Relaxed structures from a DFT study of interstitial N in Ga2O3 (R-3c)

They can include metastable forms and reference structures, such as a clean host or a free molecule. Learned potentials proposed many of the starting structures, and made any amorphous part.

A periodic cell (Ga32NO48, charge +5), relaxed in DD-RSH-CAM:
81
Lattice="-4.9855 -8.6352 0 -9.971 0 0 -4.9855 -2.8784 -8.9624" pbc="T T T"
Ga -7.477 -4.321 -8.943
Ga -14.973 -8.662 -8.605
Ga -9.941 -8.639 -8.605
Ga -12.475 -4.293 -8.602
O -11.752 -8.645 -7.908
O -14.078 -7.086 -7.907
O -11.556 -5.851 -7.9
O -13.942 -10.076 -7.842
O -8.991 -10.076 -7.842
O -16.692 -8.765 -7.842
O -9.233 -7.038 -7.841
O -6.575 -5.663 -7.779
O -14.217 -4.478 -7.841
O -9.084 -4.426 -7.773
O -6.767 -2.858 -7.784
O -11.708 -2.75 -7.841
Ga -7.491 -7.225 -7.08
Ga -9.988 -2.855 -7.078
Ga -4.958 -2.878 -7.081
Ga -12.465 -7.198 -6.741
Ga -17.451 -10.077 -6.432
Ga -12.512 -10.018 -6.404
Ga -10.003 -5.831 -6.403
Ga -14.884 -5.745 -6.404
Ga -7.485 -4.322 -6.304
O -8.243 -5.904 -5.66
O -5.732 -4.189 -5.663
O -8.467 -2.868 -5.657
O -15.703 -10.159 -5.637
O -10.771 -10.24 -5.614
O -8.284 -8.526 -5.636
O -15.944 -7.143 -5.614
O -10.679 -4.213 -5.612
O -13.409 -2.915 -5.636
O -13.235 -8.498 -5.532
O -10.958 -7.217 -5.529
O -13.205 -5.886 -5.531
Ga -10.017 -8.7 -4.766
Ga -14.988 -8.568 -4.767
Ga -12.391 -4.328 -4.766
Ga -7.588 -7.274 -4.337
Ga -4.868 -2.938 -4.337
Ga -9.983 -2.748 -4.335
Ga -12.463 -7.198 -4.023
O -6.522 -8.581 -3.416
O -9.21 -7.32 -3.36
O -6.862 -5.381 -3.363
O -8.703 -4.318 -3.359
N -7.476 -4.319 -3.36
O -4.014 -4.32 -3.362
O -6.862 -3.256 -3.36
O -11.647 -3.016 -3.415
O -4.268 -1.36 -3.415
O -9.212 -1.317 -3.359
O -11.508 -8.696 -3.305
O -14.235 -7.278 -3.306
O -11.648 -5.62 -3.304
Ga -2.494 -1.441 -2.698
Ga -9.982 -5.893 -2.384
Ga -4.867 -5.704 -2.386
Ga -7.587 -1.368 -2.384
Ga -10.003 -8.707 -1.955
Ga -15 -8.578 -1.955
Ga -12.389 -4.312 -1.954
O -8.247 -8.783 -1.193
O -3.235 -2.758 -1.189
O -10.956 -1.426 -1.19
O -13.267 -8.754 -1.084
O -10.72 -7.12 -1.085
O -5.786 -7.038 -1.109
O -8.466 -5.775 -1.062
O -13.408 -5.726 -1.085
O -5.729 -4.452 -1.063
O -10.675 -4.43 -1.109
O -8.239 -2.741 -1.059
O -5.972 -1.496 -1.106
Ga -7.479 -4.325 -0.416
Ga -7.525 -7.262 -0.317
Ga -12.465 -7.199 -0.289
Ga -4.913 -2.895 -0.318
Ga -9.998 -2.811 -0.317

A periodic cell (Ga32NO48, charge +4, net moment 1 μB), relaxed in DD-RSH-CAM:
81
Lattice="-4.9855 -8.6352 0 -9.971 0 0 -4.9855 -2.8784 -8.9624" pbc="T T T"
Ga -7.478 -4.321 -8.927
Ga -14.98 -8.663 -8.618
Ga -9.939 -8.644 -8.619
Ga -12.474 -4.288 -8.616
O -11.751 -8.654 -7.902
O -14.088 -7.083 -7.9
O -11.55 -5.847 -7.898
O -13.953 -10.079 -7.84
O -8.986 -10.076 -7.842
O -16.695 -8.768 -7.84
O -9.225 -7.047 -7.839
O -6.572 -5.667 -7.782
O -14.214 -4.467 -7.838
O -9.09 -4.426 -7.776
O -6.764 -2.856 -7.785
O -11.711 -2.746 -7.84
Ga -7.488 -7.23 -7.058
Ga -9.995 -2.855 -7.058
Ga -4.954 -2.871 -7.061
Ga -12.465 -7.198 -6.763
Ga -17.45 -10.078 -6.416
Ga -12.505 -10.015 -6.415
Ga -14.883 -5.756 -6.415
Ga -10.008 -5.827 -6.414
Ga -7.483 -4.321 -6.253
O -8.249 -5.907 -5.674
O -5.724 -4.194 -5.679
O -8.468 -2.861 -5.674
O -15.701 -10.187 -5.62
O -10.768 -10.227 -5.622
O -8.259 -8.511 -5.621
O -15.936 -7.154 -5.62
O -10.692 -4.217 -5.623
O -13.434 -2.902 -5.62
O -13.237 -8.499 -5.544
O -10.956 -7.22 -5.54
O -13.202 -5.882 -5.542
Ga -9.992 -8.691 -4.765
Ga -14.991 -8.593 -4.765
Ga -12.409 -4.312 -4.765
Ga -7.552 -7.204 -4.295
Ga -4.946 -2.941 -4.297
Ga -9.94 -2.815 -4.294
Ga -12.464 -7.199 -4.028
N -7.479 -4.319 -3.56
O -6.519 -8.583 -3.411
O -9.209 -7.312 -3.361
O -4.021 -4.322 -3.363
O -11.651 -3.017 -3.41
O -4.266 -1.357 -3.411
O -9.206 -1.322 -3.361
O -11.508 -8.696 -3.31
O -14.237 -7.276 -3.31
O -11.648 -5.62 -3.31
O -6.875 -5.459 -3.317
O -8.769 -4.272 -3.316
O -6.793 -3.226 -3.318
Ga -2.493 -1.44 -2.692
Ga -9.935 -5.829 -2.42
Ga -4.943 -5.692 -2.42
Ga -7.558 -1.439 -2.418
Ga -10.01 -8.684 -1.957
Ga -14.976 -8.583 -1.958
Ga -12.406 -4.331 -1.957
O -8.251 -8.78 -1.182
O -3.233 -2.763 -1.179
O -10.952 -1.424 -1.179
O -13.245 -8.768 -1.096
O -10.717 -7.095 -1.097
O -5.785 -7.051 -1.102
O -13.431 -5.738 -1.096
O -10.687 -4.425 -1.101
O -5.963 -1.489 -1.099
O -8.476 -5.783 -1.036
O -5.716 -4.454 -1.036
O -8.243 -2.73 -1.035
Ga -7.478 -4.324 -0.49
Ga -7.519 -7.264 -0.304
Ga -12.464 -7.199 -0.302
Ga -4.912 -2.886 -0.304
Ga -10.004 -2.816 -0.303

A periodic cell (Ga32NO48, charge +3), relaxed in DD-RSH-CAM:
81
Lattice="-4.9855 -8.6352 0 -9.971 0 0 -4.9855 -2.8784 -8.9624" pbc="T T T"
Ga -7.478 -4.321 -8.81
Ga -9.973 -8.652 -8.606
Ga -14.968 -8.628 -8.606
Ga -12.451 -4.313 -8.607
O -13.972 -10.058 -7.849
O -8.989 -10.079 -7.835
O -16.695 -8.766 -7.834
O -11.719 -8.764 -7.815
O -14.195 -7.056 -7.817
O -9.233 -7.073 -7.848
O -11.476 -5.768 -7.816
O -6.546 -5.711 -7.791
O -14.186 -4.461 -7.848
O -9.143 -4.43 -7.784
O -6.741 -2.813 -7.792
O -11.706 -2.747 -7.833
Ga -7.507 -7.225 -7.059
Ga -4.95 -2.892 -7.06
Ga -9.979 -2.842 -7.058
Ga -12.464 -7.198 -6.942
Ga -17.451 -10.078 -6.405
Ga -12.462 -9.986 -6.42
Ga -14.88 -5.806 -6.419
Ga -10.051 -5.804 -6.417
Ga -7.483 -4.32 -5.873
O -8.288 -5.956 -5.681
O -5.663 -4.205 -5.687
O -8.489 -2.801 -5.681
O -10.756 -10.254 -5.563
O -15.716 -10.18 -5.597
O -13.247 -8.477 -5.569
O -8.26 -8.527 -5.597
O -15.963 -7.151 -5.562
O -10.969 -7.238 -5.566
O -13.179 -5.886 -5.568
O -10.674 -4.195 -5.561
O -13.42 -2.895 -5.597
Ga -9.991 -8.681 -4.76
Ga -14.984 -8.6 -4.76
Ga -12.418 -4.317 -4.759
Ga -7.537 -7.219 -4.257
Ga -4.94 -2.92 -4.258
Ga -9.962 -2.82 -4.256
Ga -12.465 -7.198 -4.139
N -7.477 -4.317 -3.829
O -6.514 -8.596 -3.366
O -9.211 -7.32 -3.357
O -4.014 -4.32 -3.36
O -11.665 -3.015 -3.364
O -9.213 -1.315 -3.358
O -4.258 -1.344 -3.365
O -11.501 -8.677 -3.329
O -14.224 -7.292 -3.328
O -11.667 -5.623 -3.328
O -6.924 -5.458 -3.282
O -8.741 -4.226 -3.281
O -6.766 -3.266 -3.285
Ga -2.494 -1.441 -2.611
Ga -9.995 -5.872 -2.432
Ga -4.878 -5.723 -2.433
Ga -7.564 -1.367 -2.434
Ga -9.99 -8.693 -1.939
Ga -14.995 -8.596 -1.94
Ga -12.408 -4.309 -1.939
Ga -7.48 -4.322 -1.43
O -8.244 -8.778 -1.139
O -13.255 -8.749 -1.1
O -10.729 -7.112 -1.101
O -5.783 -7.03 -1.121
O -13.411 -5.74 -1.099
O -10.671 -4.438 -1.12
O -3.239 -2.758 -1.137
O -8.246 -2.709 -1.051
O -5.982 -1.497 -1.118
O -10.955 -1.43 -1.137
O -8.492 -5.793 -1.049
O -5.699 -4.464 -1.05
Ga -12.464 -7.199 -0.285
Ga -7.505 -7.247 -0.255
Ga -4.933 -2.883 -0.254
Ga -9.997 -2.835 -0.255

A periodic cell (Ga32NO48, charge +2, net moment 1 μB), relaxed in DD-RSH-CAM:
81
Lattice="-4.9855 -8.6352 0 -9.971 0 0 -4.9855 -2.8784 -8.9624" pbc="T T T"
Ga -7.658 -4.046 -8.754
Ga -9.945 -8.597 -8.686
Ga -12.451 -4.315 -8.65
Ga -14.963 -8.655 -8.631
O -14.219 -4.493 -7.867
O -9.308 -4.395 -7.869
O -6.701 -2.593 -7.881
O -13.985 -10.074 -7.803
O -8.97 -10.049 -7.85
O -16.689 -8.81 -7.798
O -11.66 -8.74 -7.848
O -14.113 -7.12 -7.83
O -9.21 -7.066 -7.793
O -11.479 -5.761 -7.822
O -11.74 -2.763 -7.797
O -6.416 -6.043 -7.646
N -6.83 -4.907 -7.163
Ga -4.947 -2.837 -7.127
Ga -12.362 -7.248 -7.001
Ga -10.002 -2.87 -6.976
Ga -7.602 -7.429 -6.862
Ga -17.46 -10.185 -6.395
Ga -12.477 -10.108 -6.402
Ga -14.787 -6.109 -6.386
Ga -9.993 -5.76 -6.401
O -6.104 -4.563 -6.101
O -10.724 -10.31 -5.581
O -13.214 -8.549 -5.57
O -10.952 -7.226 -5.58
O -10.76 -4.217 -5.555
O -13.55 -2.976 -5.6
O -8.474 -2.931 -5.593
O -15.741 -10.265 -5.546
O -8.258 -8.63 -5.537
O -15.94 -7.321 -5.511
O -8.295 -5.978 -5.522
O -13.179 -5.935 -5.542
Ga -10.004 -8.655 -4.754
Ga -14.938 -8.712 -4.706
Ga -7.649 -4.371 -4.651
Ga -12.487 -4.349 -4.717
Ga -10.025 -2.897 -4.166
Ga -12.463 -7.217 -4.143
Ga -7.481 -7.228 -4.085
Ga -4.951 -2.778 -4.075
O -11.482 -8.66 -3.353
O -6.729 -5.616 -3.365
O -4.068 -4.314 -3.401
O -6.716 -3.046 -3.415
O -6.496 -8.655 -3.293
O -14.19 -7.337 -3.328
O -9.237 -7.327 -3.33
O -11.731 -5.623 -3.307
O -9.037 -4.31 -3.308
O -11.748 -3.019 -3.314
O -9.235 -1.343 -3.322
O -4.213 -1.273 -3.308
Ga -9.992 -5.765 -2.501
Ga -4.969 -5.758 -2.525
Ga -7.482 -1.45 -2.526
Ga -2.482 -1.441 -2.509
Ga -14.957 -8.612 -1.908
Ga -10.002 -8.602 -1.93
Ga -12.444 -4.289 -1.875
Ga -7.445 -4.327 -1.905
O -13.226 -8.762 -1.097
O -8.25 -8.65 -1.137
O -10.74 -7.042 -1.092
O -5.728 -7.019 -1.134
O -13.433 -5.72 -1.101
O -8.466 -5.723 -1.111
O -5.721 -4.418 -1.113
O -8.189 -2.747 -1.142
O -3.249 -2.7 -1.062
O -5.979 -1.428 -1.129
O -10.721 -4.401 -1.041
O -10.983 -1.416 -1.04
Ga -9.89 -2.831 -0.375
Ga -12.47 -7.187 -0.278
Ga -7.447 -7.077 -0.276
Ga -5.002 -2.849 -0.266

A periodic cell (Ga32NO48, charge +1, net moment 2 μB), relaxed in DD-RSH-CAM:
81
Lattice="-4.9855 -8.6352 0 -9.971 0 0 -4.9855 -2.8784 -8.9624" pbc="T T T"
Ga -14.957 -8.681 -8.694
Ga -9.991 -8.642 -8.652
Ga -12.527 -4.316 -8.665
Ga -7.514 -4.33 -8.643
O -16.685 -8.827 -7.856
O -11.609 -5.819 -7.895
O -6.511 -5.792 -7.871
O -9.291 -4.468 -7.851
O -13.995 -10.103 -7.83
O -9.01 -10.069 -7.816
O -11.738 -8.789 -7.843
O -14.269 -7.098 -7.839
O -9.232 -7.062 -7.805
O -14.241 -4.45 -7.815
O -11.748 -2.765 -7.834
O -6.749 -2.776 -7.804
Ga -7.443 -7.298 -7.129
Ga -12.584 -7.272 -7.011
Ga -10.011 -2.881 -7.013
Ga -5.004 -2.871 -6.992
Ga -10.3 -5.768 -6.563
Ga -17.468 -10.087 -6.406
Ga -12.481 -10.08 -6.418
Ga -14.994 -5.739 -6.399
O -7.864 -5.421 -5.882
O -15.735 -10.204 -5.588
O -10.738 -10.19 -5.584
O -13.278 -8.525 -5.61
O -8.242 -8.46 -5.594
O -16.015 -7.186 -5.587
O -11.07 -7.245 -5.62
O -13.264 -5.89 -5.59
O -10.797 -4.176 -5.637
O -5.688 -4.135 -5.551
O -13.44 -2.86 -5.568
O -8.468 -2.839 -5.539
N -8.796 -5.962 -5.3
Ga -14.973 -8.641 -4.771
Ga -10.001 -8.614 -4.777
Ga -12.486 -4.324 -4.756
Ga -7.338 -4.046 -4.596
Ga -12.494 -7.197 -4.182
Ga -9.983 -2.859 -4.166
Ga -4.893 -2.829 -4.162
Ga -7.442 -7.283 -4.047
O -11.49 -8.62 -3.359
O -14.226 -7.322 -3.36
O -11.702 -5.635 -3.371
O -6.743 -5.618 -3.362
O -6.481 -8.684 -3.321
O -9.211 -7.35 -3.3
O -8.959 -4.277 -3.329
O -3.998 -4.321 -3.333
O -11.704 -3.021 -3.347
O -6.63 -2.941 -3.269
O -9.213 -1.3 -3.341
O -4.199 -1.284 -3.337
Ga -4.998 -5.761 -2.519
Ga -9.974 -5.749 -2.533
Ga -2.487 -1.478 -2.482
Ga -7.481 -1.399 -2.506
Ga -14.967 -8.652 -1.926
Ga -9.969 -8.635 -1.929
Ga -12.467 -4.351 -1.949
Ga -7.508 -4.325 -1.852
O -13.24 -8.772 -1.105
O -8.239 -8.789 -1.086
O -10.744 -7.08 -1.114
O -5.757 -7.081 -1.113
O -13.458 -5.769 -1.1
O -8.467 -5.784 -1.103
O -10.735 -4.473 -1.129
O -5.753 -4.457 -1.101
O -3.254 -2.776 -1.113
O -8.266 -2.749 -1.1
O -10.967 -1.452 -1.099
O -5.986 -1.428 -1.11
Ga -4.993 -2.867 -0.351
Ga -12.476 -7.216 -0.286
Ga -7.478 -7.228 -0.264
Ga -10.005 -2.899 -0.283

A periodic cell (Ga32NO48, net moment 1 μB), relaxed in DD-RSH-CAM:
81
Lattice="-4.9855 -8.6352 0 -9.971 0 0 -4.9855 -2.8784 -8.9624" pbc="T T T"
Ga -14.969 -8.614 -8.662
Ga -12.482 -4.306 -8.666
Ga -7.499 -4.289 -8.678
Ga -10.008 -8.628 -8.591
O -6.516 -5.728 -7.854
O -9.244 -4.415 -7.861
O -6.753 -2.718 -7.859
O -14.004 -10.057 -7.843
O -9.015 -10.065 -7.822
O -16.709 -8.759 -7.836
O -11.747 -8.735 -7.835
O -9.242 -7.054 -7.847
O -14.227 -7.041 -7.83
O -11.513 -5.748 -7.836
O -14.216 -4.432 -7.835
O -11.732 -2.736 -7.833
Ga -7.495 -7.171 -7.063
Ga -12.515 -7.169 -6.992
Ga -10.003 -2.857 -7.022
Ga -5.023 -2.875 -7.009
Ga -12.505 -10.039 -6.451
Ga -17.482 -10.071 -6.416
Ga -15.012 -5.751 -6.388
Ga -10.032 -5.739 -6.446
O -16.006 -7.233 -5.662
O -8.298 -5.863 -5.683
O -15.751 -10.184 -5.596
O -10.781 -10.203 -5.611
O -13.263 -8.489 -5.602
O -8.318 -8.517 -5.611
O -11.002 -7.191 -5.604
O -13.275 -5.873 -5.57
O -10.774 -4.171 -5.617
O -5.812 -4.152 -5.639
O -13.479 -2.873 -5.592
O -8.517 -2.829 -5.631
Ga -7.607 -4.261 -4.859
Ga -10.056 -8.665 -4.77
Ga -14.986 -8.607 -4.761
Ga -12.482 -4.306 -4.756
Ga -7.628 -7.293 -4.276
Ga -12.453 -7.194 -4.177
Ga -4.996 -2.9 -4.169
Ga -10.015 -2.83 -4.189
O -5.836 -5.686 -3.712
O -11.508 -8.664 -3.365
O -6.512 -8.606 -3.383
O -9.316 -7.349 -3.374
O -11.699 -5.609 -3.358
O -9.067 -4.274 -3.399
O -6.74 -3.03 -3.375
O -9.226 -1.297 -3.358
O -4.25 -1.309 -3.362
O -14.091 -7.374 -3.267
N -7.071 -5.7 -3.316
O -3.876 -4.223 -3.304
O -11.692 -2.941 -3.341
Ga -9.976 -5.743 -2.54
Ga -7.496 -1.453 -2.534
Ga -2.505 -1.39 -2.535
Ga -4.671 -5.739 -2.34
Ga -9.998 -8.628 -1.955
Ga -14.94 -8.62 -1.938
Ga -7.477 -4.311 -1.91
Ga -12.381 -4.213 -1.941
O -13.211 -8.767 -1.086
O -8.244 -8.732 -1.144
O -10.739 -7.063 -1.118
O -5.706 -7.037 -1.091
O -8.497 -5.744 -1.089
O -10.706 -4.413 -1.105
O -5.708 -4.445 -1.112
O -8.237 -2.748 -1.118
O -3.24 -2.701 -1.097
O -10.949 -1.403 -1.115
O -5.974 -1.441 -1.123
O -13.333 -5.693 -1.039
Ga -12.443 -7.203 -0.261
Ga -7.485 -7.178 -0.308
Ga -4.984 -2.862 -0.297
Ga -9.973 -2.84 -0.266

A periodic cell (Ga32NO48, charge -1), relaxed in DD-RSH-CAM:
81
Lattice="-4.9855 -8.6352 0 -9.971 0 0 -4.9855 -2.8784 -8.9624" pbc="T T T"
Ga -14.975 -8.616 -8.654
Ga -12.483 -4.311 -8.666
Ga -7.5 -4.299 -8.667
Ga -10.02 -8.63 -8.628
O -9.256 -7.07 -7.879
O -9.256 -4.41 -7.873
O -6.76 -2.711 -7.871
O -14.012 -10.063 -7.834
O -9.021 -10.062 -7.83
O -16.724 -8.761 -7.83
O -11.753 -8.741 -7.844
O -14.232 -7.053 -7.822
O -11.522 -5.756 -7.83
O -6.517 -5.728 -7.834
O -14.204 -4.43 -7.836
O -11.735 -2.736 -7.825
Ga -12.529 -7.183 -6.996
Ga -7.518 -7.168 -7.039
Ga -10.004 -2.864 -7.011
Ga -5.019 -2.873 -7.019
Ga -10.058 -5.745 -6.463
Ga -17.477 -10.062 -6.403
Ga -12.497 -10.057 -6.443
Ga -15.033 -5.738 -6.292
O -8.344 -5.891 -5.756
O -16.001 -7.25 -5.661
O -5.812 -4.095 -5.694
O -15.74 -10.185 -5.589
O -10.771 -10.179 -5.62
O -13.258 -8.503 -5.608
O -8.294 -8.512 -5.585
O -11.009 -7.2 -5.604
O -13.273 -5.872 -5.56
O -10.784 -4.173 -5.618
O -13.471 -2.863 -5.587
O -8.508 -2.859 -5.618
Ga -7.602 -4.325 -4.856
Ga -10.029 -8.659 -4.766
Ga -14.974 -8.606 -4.744
Ga -12.48 -4.296 -4.739
Ga -12.44 -7.2 -4.175
Ga -7.584 -7.241 -4.206
Ga -5.004 -2.916 -4.161
Ga -10.007 -2.834 -4.175
O -5.703 -5.604 -3.802
N -7.071 -5.562 -3.499
O -11.495 -8.658 -3.355
O -6.498 -8.612 -3.362
O -9.313 -7.344 -3.367
O -11.701 -5.617 -3.353
O -6.717 -2.958 -3.354
O -9.221 -1.309 -3.351
O -4.244 -1.307 -3.357
O -14.064 -7.43 -3.27
O -9.139 -4.259 -3.343
O -3.835 -4.191 -3.289
O -11.683 -2.929 -3.333
Ga -9.984 -5.743 -2.524
Ga -7.492 -1.448 -2.522
Ga -2.508 -1.395 -2.531
Ga -4.707 -5.775 -2.379
Ga -9.998 -8.627 -1.956
Ga -7.473 -4.334 -2.003
Ga -14.94 -8.64 -1.935
Ga -12.395 -4.221 -1.931
O -13.21 -8.772 -1.08
O -8.246 -8.734 -1.146
O -10.748 -7.068 -1.107
O -5.718 -7.051 -1.103
O -8.502 -5.751 -1.097
O -13.358 -5.716 -1.064
O -5.723 -4.452 -1.123
O -10.732 -4.42 -1.07
O -8.232 -2.761 -1.113
O -3.241 -2.701 -1.087
O -10.948 -1.412 -1.098
O -5.969 -1.432 -1.104
Ga -12.453 -7.202 -0.252
Ga -7.495 -7.176 -0.313
Ga -4.994 -2.876 -0.31
Ga -9.96 -2.851 -0.235

A periodic cell (Ga32NO48, charge -2, net moment 1 μB), relaxed in DD-RSH-CAM:
81
Lattice="-4.9855 -8.6352 0 -9.971 0 0 -4.9855 -2.8784 -8.9624" pbc="T T T"
Ga -9.98 -8.61 -8.656
Ga -14.957 -8.628 -8.642
Ga -12.455 -4.332 -8.637
Ga -7.333 -4.313 -8.4
O -11.774 -11.095 -8.058
O -6.566 -6.043 -8.073
O -9.004 -10.078 -7.809
O -14.051 -10.043 -7.792
O -16.688 -8.828 -7.805
O -11.708 -8.647 -7.823
O -14.205 -7.063 -7.797
O -9.217 -7.066 -7.802
O -11.445 -5.728 -7.806
O -14.157 -4.45 -7.816
O -9.159 -4.422 -7.795
O -11.716 -2.766 -7.801
Ga -5.057 -2.846 -7.075
Ga -7.474 -7.267 -7
Ga -12.475 -7.142 -6.998
Ga -9.975 -2.865 -6.979
O -6.365 -4.166 -6.69
Ga -12.483 -10.01 -6.527
Ga -17.467 -10.129 -6.377
Ga -9.968 -5.779 -6.399
Ga -14.99 -5.685 -6.278
O -15.728 -10.218 -5.554
O -10.762 -10.248 -5.628
O -8.244 -8.55 -5.58
O -13.228 -8.506 -5.575
O -15.961 -7.243 -5.588
O -10.929 -7.224 -5.575
O -13.159 -5.896 -5.585
O -8.24 -5.928 -5.579
O -10.708 -4.198 -5.574
O -13.445 -2.918 -5.558
O -8.47 -2.818 -5.587
Ga -7.44 -4.293 -4.999
Ga -9.978 -8.688 -4.772
N -5.579 -4.575 -4.805
Ga -14.956 -8.648 -4.749
Ga -12.439 -4.318 -4.69
Ga -12.44 -7.197 -4.187
Ga -7.471 -7.193 -4.136
Ga -9.941 -2.877 -4.149
Ga -4.978 -2.917 -4.081
O -14.172 -7.32 -3.351
O -9.226 -7.324 -3.366
O -11.66 -5.654 -3.366
O -8.953 -4.321 -3.377
O -4.236 -1.328 -3.361
O -6.482 -8.658 -3.327
O -11.478 -8.64 -3.345
O -11.657 -2.981 -3.315
O -9.213 -1.298 -3.315
O -3.851 -4.326 -3.176
O -6.724 -2.922 -3.218
O -6.776 -5.81 -3.067
Ga -4.966 -5.759 -2.522
Ga -9.949 -5.743 -2.537
Ga -7.482 -1.41 -2.474
Ga -2.499 -1.44 -2.434
Ga -7.449 -4.295 -1.997
Ga -14.953 -8.644 -1.923
Ga -9.982 -8.618 -1.948
Ga -12.445 -4.305 -1.834
O -8.259 -8.717 -1.209
O -10.682 -4.483 -1.153
O -13.21 -8.761 -1.097
O -10.736 -7.079 -1.103
O -5.657 -7.052 -1.102
O -8.483 -5.726 -1.081
O -5.71 -4.415 -1.085
O -8.239 -2.764 -1.065
O -3.251 -2.716 -1.11
O -5.947 -1.403 -1.05
O -13.403 -5.762 -1.03
O -10.936 -1.416 -1.027
Ga -7.468 -7.166 -0.463
Ga -4.941 -2.846 -0.268
Ga -12.445 -7.204 -0.244
Ga -9.959 -2.913 -0.225

A periodic cell (Ga32NO48, charge -3), relaxed in DD-RSH-CAM:
81
Lattice="-4.9855 -8.6352 0 -9.971 0 0 -4.9855 -2.8784 -8.9624" pbc="T T T"
Ga -9.96 -8.617 -8.77
Ga -14.942 -8.627 -8.619
Ga -12.46 -4.327 -8.64
Ga -7.339 -4.323 -8.407
O -6.62 -6.067 -8.142
O -11.8 -11.102 -8.046
O -11.697 -8.636 -7.852
O -8.997 -10.084 -7.797
O -14.066 -10.049 -7.757
O -16.665 -8.836 -7.766
O -14.214 -7.054 -7.786
O -9.235 -7.066 -7.823
O -11.451 -5.727 -7.817
O -14.151 -4.431 -7.814
O -9.164 -4.42 -7.795
O -11.712 -2.776 -7.791
Ga -5.081 -2.841 -7.105
Ga -7.475 -7.263 -7.019
Ga -12.482 -7.143 -7.011
Ga -9.975 -2.875 -6.963
O -6.346 -4.229 -6.715
Ga -12.491 -9.999 -6.55
Ga -17.478 -10.14 -6.374
Ga -9.969 -5.785 -6.412
Ga -14.985 -5.605 -6.151
O -10.777 -10.269 -5.644
O -15.722 -10.221 -5.554
O -8.262 -8.558 -5.575
O -13.231 -8.498 -5.585
O -15.972 -7.229 -5.589
O -10.934 -7.234 -5.595
O -13.14 -5.873 -5.575
O -8.241 -5.934 -5.594
O -10.693 -4.202 -5.575
O -8.443 -2.833 -5.577
O -13.443 -2.93 -5.541
Ga -7.361 -4.302 -5.051
Ga -10.006 -8.713 -4.779
Ga -14.967 -8.641 -4.76
N -5.565 -4.681 -4.572
Ga -12.389 -4.294 -4.637
Ga -12.436 -7.184 -4.192
Ga -7.529 -7.23 -4.15
Ga -4.957 -2.954 -4.062
Ga -9.89 -2.869 -4.137
O -11.497 -8.643 -3.36
O -9.274 -7.352 -3.374
O -14.194 -7.278 -3.377
O -11.623 -5.679 -3.375
O -8.961 -4.325 -3.35
O -4.241 -1.338 -3.365
O -6.483 -8.667 -3.344
O -11.585 -2.944 -3.313
O -9.199 -1.264 -3.323
O -6.735 -2.902 -3.211
O -3.706 -4.26 -3.138
O -6.952 -5.956 -2.939
Ga -5.101 -5.615 -2.947
Ga -9.947 -5.752 -2.519
Ga -7.485 -1.402 -2.469
Ga -2.477 -1.446 -2.44
Ga -9.977 -8.62 -1.954
Ga -7.482 -4.298 -2
Ga -14.948 -8.594 -1.925
Ga -12.445 -4.309 -1.74
O -8.251 -8.705 -1.226
O -5.706 -4.404 -1.168
O -13.202 -8.75 -1.104
O -10.731 -7.097 -1.091
O -5.649 -7.073 -1.072
O -10.674 -4.484 -1.147
O -8.249 -2.758 -1.055
O -3.259 -2.683 -1.108
O -8.515 -5.727 -1.024
O -10.922 -1.401 -1.021
O -5.945 -1.396 -1.05
O -13.337 -5.752 -0.95
Ga -7.434 -7.162 -0.502
Ga -4.953 -2.855 -0.284
Ga -12.43 -7.204 -0.227
Ga -9.964 -2.908 -0.191

A periodic cell (Ga32NO48, net moment 1 μB), relaxed in HSE06:
81
Lattice="-4.9855 -8.6352 0 -9.971 0 0 -4.9855 -2.8784 -8.9624" pbc="T T T"
Ga -14.946 -8.689 -8.687
Ga -9.986 -8.698 -8.682
Ga -12.476 -4.348 -8.65
Ga -7.501 -4.37 -8.623
O -9 -10.125 -7.858
O -16.679 -8.839 -7.87
O -14.228 -7.113 -7.854
O -9.225 -7.132 -7.927
O -11.536 -5.827 -7.855
O -6.505 -5.839 -7.88
O -9.283 -4.485 -7.907
O -13.983 -10.12 -7.841
O -11.727 -8.81 -7.844
O -14.214 -4.481 -7.835
O -11.707 -2.793 -7.837
O -6.738 -2.805 -7.81
Ga -7.497 -7.335 -7.101
Ga -12.534 -7.255 -7.017
Ga -9.959 -2.92 -7.004
Ga -4.985 -2.901 -7.003
Ga -10.126 -5.841 -6.513
Ga -17.427 -10.135 -6.426
Ga -12.455 -10.065 -6.412
Ga -14.982 -5.755 -6.406
O -7.835 -5.082 -5.962
O -15.707 -10.22 -5.597
O -10.707 -10.207 -5.597
O -8.236 -8.594 -5.638
O -13.261 -8.513 -5.605
O -11.021 -7.273 -5.614
O -15.967 -7.198 -5.618
N -8.468 -6.15 -5.563
O -13.23 -5.904 -5.604
O -10.703 -4.219 -5.62
O -13.375 -2.898 -5.584
O -5.59 -4.125 -5.543
O -8.446 -2.759 -5.504
Ga -14.982 -8.642 -4.78
Ga -9.962 -8.646 -4.784
Ga -12.426 -4.354 -4.783
Ga -7.3 -4.049 -4.577
Ga -12.472 -7.224 -4.19
Ga -7.478 -7.189 -4.151
Ga -9.951 -2.874 -4.171
Ga -4.848 -2.858 -4.175
O -11.488 -8.648 -3.358
O -6.504 -8.634 -3.361
O -14.208 -7.332 -3.365
O -11.684 -5.652 -3.386
O -6.706 -5.6 -3.35
O -11.676 -3.024 -3.355
O -9.225 -7.365 -3.329
O -8.948 -4.304 -3.333
O -3.96 -4.337 -3.337
O -6.602 -2.941 -3.268
O -9.215 -1.302 -3.326
O -4.188 -1.305 -3.346
Ga -9.959 -5.772 -2.555
Ga -4.973 -5.765 -2.542
Ga -2.46 -1.458 -2.513
Ga -7.476 -1.417 -2.505
Ga -14.958 -8.655 -1.939
Ga -9.959 -8.655 -1.934
Ga -12.449 -4.351 -1.95
Ga -7.491 -4.354 -1.86
O -13.225 -8.792 -1.109
O -8.227 -8.801 -1.106
O -10.728 -7.098 -1.122
O -5.751 -7.097 -1.114
O -13.43 -5.801 -1.14
O -8.453 -5.808 -1.114
O -10.715 -4.489 -1.14
O -5.744 -4.478 -1.124
O -8.242 -2.774 -1.102
O -3.234 -2.78 -1.133
O -10.946 -1.458 -1.112
O -5.97 -1.452 -1.112
Ga -7.481 -7.256 -0.275
Ga -12.46 -7.235 -0.306
Ga -9.988 -2.912 -0.294
Ga -4.974 -2.904 -0.349
